Relaxed structures: BaAg3Pb

In BaAg3Pb, every Pb atom was replaced by Si or Ge. Each began in the structure of BaAg3Pb, and the atoms and the lattice relaxed within its symmetry.

BaAg3Pb (I4mm), relaxed in PBEsol (our DFT code):
{"group": "I4mm", "cell": {"a": 5.044, "c": 10.225}, "sites": [["Ag", "2a", 0, 0, 0.6421], ["Ag", "4b", 0, 0.5, 0.2479], ["Ba", "2a", 0, 0, 0.9993], ["Pb", "2a", 0, 0, 0.3686]]}

BaAg3Pb (I4mm), relaxed in LDA (VASP):
{"group": "I4mm", "cell": {"a": 4.974, "c": 10.1}, "sites": [["Ag", "2a", 0, 0, 0.6423], ["Ag", "4b", 0, 0.5, 0.2474], ["Ba", "2a", 0, 0, 0.9997], ["Pb", "2a", 0, 0, 0.369]]}

BaAg3Pb (I4mm), relaxed in r2SCAN (GPAW):
{"group": "I4mm", "cell": {"a": 5.101, "c": 10.411}, "sites": [["Ag", "2a", 0, 0, 0.6409], ["Ag", "4b", 0, 0.5, 0.2493], ["Ba", "2a", 0, 0, 0.9986], ["Pb", "2a", 0, 0, 0.3677]]}

BaAg3Pb (I4mm), relaxed in HISS (our DFT code):
{"group": "I4mm", "cell": {"a": 5.146, "c": 10.421}, "sites": [["Ag", "2a", 0, 0, 0.6387], ["Ag", "4b", 0, 0.5, 0.2523], ["Ba", "2a", 0, 0, 0.9978], ["Pb", "2a", 0, 0, 0.3646]]}

BaAg3Pb (I4mm), relaxed in HSE06 (our DFT code):
{"group": "I4mm", "cell": {"a": 5.148, "c": 10.43}, "sites": [["Ag", "2a", 0, 0, 0.6397], ["Ag", "4b", 0, 0.5, 0.2513], ["Ba", "2a", 0, 0, 0.9979], ["Pb", "2a", 0, 0, 0.3655]]}

BaAg3Pb (I4mm), relaxed in WC (SIESTA):
{"group": "I4mm", "cell": {"a": 5.05, "c": 10.307}, "sites": [["Ag", "2a", 0, 0, 0.6436], ["Ag", "4b", 0, 0.5, 0.2462], ["Ba", "2a", 0, 0, 0.9987], ["Pb", "2a", 0, 0, 0.3712]]}

BaAg3Si (I4mm), relaxed in r2SCAN (GPAW):
{"group": "I4mm", "cell": {"a": 4.776, "c": 10.226}, "sites": [["Ag", "2a", 0, 0, 0.6098], ["Ag", "4b", 0, 0.5, 0.267], ["Ba", "2a", 0, 0, 0.0047], ["Si", "2a", 0, 0, 0.3573]]}

BaAg3Si (I4mm), relaxed in HSE06 (our DFT code):
{"group": "I4mm", "cell": {"a": 4.801, "c": 10.25}, "sites": [["Ag", "2a", 0, 0, 0.6076], ["Ag", "4b", 0, 0.5, 0.2689], ["Ba", "2a", 0, 0, 0.0048], ["Si", "2a", 0, 0, 0.3556]]}

BaAg3Ge (I4mm), relaxed in LDA (VASP):
{"group": "I4mm", "cell": {"a": 4.702, "c": 10.013}, "sites": [["Ag", "2a", 0, 0, 0.6174], ["Ag", "4b", 0, 0.5, 0.2615], ["Ba", "2a", 0, 0, 0.0037], ["Ge", "2a", 0, 0, 0.3616]]}

BaAg3Ge (I4mm), relaxed in r2SCAN (GPAW):
{"group": "I4mm", "cell": {"a": 4.835, "c": 10.256}, "sites": [["Ag", "2a", 0, 0, 0.617], ["Ag", "4b", 0, 0.5, 0.2631], ["Ba", "2a", 0, 0, 0.003], ["Ge", "2a", 0, 0, 0.3596]]}

BaAg3Ge (I4mm), relaxed in HISS (our DFT code):
{"group": "I4mm", "cell": {"a": 4.866, "c": 10.286}, "sites": [["Ag", "2a", 0, 0, 0.6145], ["Ag", "4b", 0, 0.5, 0.2656], ["Ba", "2a", 0, 0, 0.0028], ["Ge", "2a", 0, 0, 0.3573]]}

BaAg3Ge (I4mm), relaxed in HSE06 (our DFT code):
{"group": "I4mm", "cell": {"a": 4.872, "c": 10.282}, "sites": [["Ag", "2a", 0, 0, 0.6152], ["Ag", "4b", 0, 0.5, 0.2649], ["Ba", "2a", 0, 0, 0.003], ["Ge", "2a", 0, 0, 0.3577]]}

BaAg3Ge (I4mm), relaxed in WC (SIESTA):
{"group": "I4mm", "cell": {"a": 4.765, "c": 10.255}, "sites": [["Ag", "2a", 0, 0, 0.6184], ["Ag", "4b", 0, 0.5, 0.2605], ["Ba", "2a", 0, 0, 0.0029], ["Ge", "2a", 0, 0, 0.3634]]}

BaAg3Ge (I4mm), held on the lattice of BaAg3Pb, relaxed in PBEsol (our DFT code):
{"group": "I4mm", "cell": {"a": 5.044, "c": 10.224}, "sites": [["Ag", "2a", 0, 0, 0.621], ["Ag", "4b", 0, 0.5, 0.263], ["Ba", "2a", 0, 0, 0.0032], ["Ge", "2a", 0, 0, 0.3555]]}

BaAg3Ge (I4mm), held on the lattice of BaAg3Pb, relaxed in r2SCAN (GPAW):
{"group": "I4mm", "cell": {"a": 5.101, "c": 10.41}, "sites": [["Ag", "2a", 0, 0, 0.6202], ["Ag", "4b", 0, 0.5, 0.2643], ["Ba", "2a", 0, 0, 0.0022], ["Ge", "2a", 0, 0, 0.3549]]}

BaAg3Ge (I4mm), held on the lattice of BaAg3Pb, relaxed in HSE06 (our DFT code):
{"group": "I4mm", "cell": {"a": 5.151, "c": 10.421}, "sites": [["Ag", "2a", 0, 0, 0.6171], ["Ag", "4b", 0, 0.5, 0.2663], ["Ba", "2a", 0, 0, 0.0032], ["Ge", "2a", 0, 0, 0.3529]]}
